Relaxed structures: ZrTi3V2N6

In ZrTi3V2N6, every Zr atom was replaced by Mo or Hf. Each began in the structure of ZrTi3V2N6, and the atoms and the lattice relaxed within its symmetry.

MoTi3V2N6 (Pmm2), held on the lattice of ZrTi3V2N6, relaxed in PBEsol (VASP):
{"group": "Pmm2", "cell": {"a": 2.991, "b": 4.245, "c": 8.967}, "sites": [["Mo", "1a", 0, 0, 0.3256], ["N", "1b", 0, 0.5, 0.3437], ["N", "1b", 0, 0.5, 0.6647], ["N", "1b", 0, 0.5, 0.9989], ["N", "1c", 0.5, 0, 0.1567], ["N", "1c", 0.5, 0, 0.504], ["N", "1c", 0.5, 0, 0.8299], ["Ti", "1a", 0, 0, 0.9947], ["Ti", "1d", 0.5, 0.5, 0.1731], ["Ti", "1d", 0.5, 0.5, 0.8269], ["V", "1a", 0, 0, 0.6686], ["V", "1d", 0.5, 0.5, 0.5132]]}
